Relaxed structures: YAgF4

One point defect at a time was put into YAgF4: F vacancy (1-fold site); Y vacancy; Ag vacancy. The perfect cell has 24 atoms. Its lattice was held, and the atoms relaxed.

A neutral F vacancy (1-fold site) in YAgF4 (R-3m), 24-atom cell, spin-polarized, relaxed in PBE (GPAW):
23
Lattice="-3.9693 6.875 0 -3.9693 -6.875 0 3.9693 -2.2917 6.7061" pbc="T T T"
Ag -3.153 -0.521 0.017
Ag -1.936 3.361 0.024
Ag -1.971 -3.136 0.135
Ag -0.416 -0.717 0.26
F -3.847 -4.406 1.143
F -6.184 -1.146 1.162
F -4.069 2.5 1.161
F -3.789 -0.093 2.702
F -1.932 3.426 2.79
F -0.204 0.048 2.867
F -2.052 -3.292 2.999
Y -3.971 -4.568 3.275
Y -5.926 -1.148 3.273
Y -3.971 2.32 3.263
F -1.938 -5.764 3.391
F 0.049 -2.273 3.739
Y -1.991 -1.118 3.702
F -4.055 -2.235 4.012
F -2.081 1.242 3.996
F -0.319 -4.494 5.401
F 1.763 -0.964 5.408
F 0.258 2.134 5.387
F -1.93 -1.013 5.708

A neutral Y vacancy in YAgF4 (R-3m), 24-atom cell, spin-polarized, relaxed in PBE (GPAW):
{"group": "R-3m", "cell": {"a": 7.939, "c": 20.118}, "sites": [["Ag", "3a", 0, 0, 0], ["Ag", "9e", 0, 0.5, 0], ["F", "6c", 0, 0, 0.1351], ["F", "6c", 0, 0, 0.3429], ["F", "18h", 0.0385, 0.5192, 0.8733], ["F", "18h", 0.0423, 0.5211, 0.6141], ["Y", "9d", 0, 0.5, 0.5]]}

A neutral Ag vacancy in YAgF4 (R-3m), 24-atom cell, spin-polarized, relaxed in PBE (GPAW):
{"group": "R-3m", "cell": {"a": 7.939, "c": 20.118}, "sites": [["Ag", "9e", 0, 0.5, 0], ["F", "6c", 0, 0, 0.1368], ["F", "6c", 0, 0, 0.393], ["F", "18h", 0.0009, 0.5004, 0.8534], ["F", "18h", 0.0515, 0.5257, 0.3917], ["Y", "3b", 0, 0, 0.5], ["Y", "9d", 0, 0.5, 0.5]]}
